Crystal record: AgMgZn4 (P-6)

This crystal was built from AgZn5 (P-62m) by replacing 20% of the Zn by Mg in an ordered pattern.

Method
r2SCAN: meta-GGA DFT (our DFT code), gave the structure
HSE06: hybrid DFT (our DFT code), relaxed for itself
PBEsol: plane-wave DFT (our DFT code), relaxed for itself

Computing times, on virtual CPUs of a shared AMD EPYC server
Method | k-points | One run
r2SCAN (our DFT code) | 10×10×9 | 75 s on 1 CPU
r2SCAN (VASP) | 10×10×9 | not given
PBEsol (our DFT code) | 10×10×9 | 57 s on 1 CPU
MS2 (VASP) | 10×10×9 | not given
HSE06 (our DFT code) | 8×8×7 | 39 s on 6 CPUs
RPA@r2SCAN (VASP) | n/a | not given
One run is the wall time to compute the 6-atom cell from scratch, at fixed geometry with those k-points, plus any analysis of its bands, orbitals and charges, which differs between methods. The RPA's time for a cell covers about twenty starts of its program, on the primitive cell and several k-meshes, which count as one run.

A machine-learned potential finds that this structure, once disturbed, distorts and gains at least 30 meV per atom. HSE06 tends to make a metal's bands too wide and its moments too large, so a GGA is often nearer to measurement. The density of states is a broadened average over interpolated bands, and can be 20% or more from the value at the Fermi level itself.

Structure
{"space_group": "P-6 (No. 174)", "abc_angstrom": [4.934, 4.934, 4.407], "angles": [90, 90, 120], "sites": [["Mg", "1c", 0.3333, 0.6667, 0], ["Zn", "1e", 0.6667, 0.3333, 0], ["Zn", "3k", 0.339, 0.0304, 0.5], ["Ag", "1a", 0, 0, 0]]}

Properties
Formation energy (eV/atom): r2SCAN gives −0.058, HSE06 gives −0.075, PBEsol gives −0.076
Volume per atom (Å³): r2SCAN gives 15.49, HSE06 gives 16.11, PBEsol gives 15.23
Bulk modulus (GPa): HSE06 gives 62, PBEsol gives 74
Density of states within 0.4 eV of E_F (states/eV per atom): r2SCAN gives 0.21, HSE06 gives 0.19, PBEsol gives 0.22
Shear modulus (GPa): HSE06 gives 36
Debye temperature from elasticity (K): HSE06 gives 301

It has no band gap in r2SCAN. It has none in HSE06 either.

Stability
At 0 K, r2SCAN finds no imaginary vibration at the zone centre, though the machine-learned potential MACE-MPA-0 finds it unstable, with imaginary vibration in a supercell of 48 atoms (down to 30i cm⁻¹). The RPA's numerical error is about 5 meV per atom in a crystal with a clear gap and 15 in one without, or at times three times that, so it doesn't resolve smaller differences. In RPA@r2SCAN (VASP), at the r2SCAN geometry, this crystal's formation energy from the elements is −0.074 eV/atom.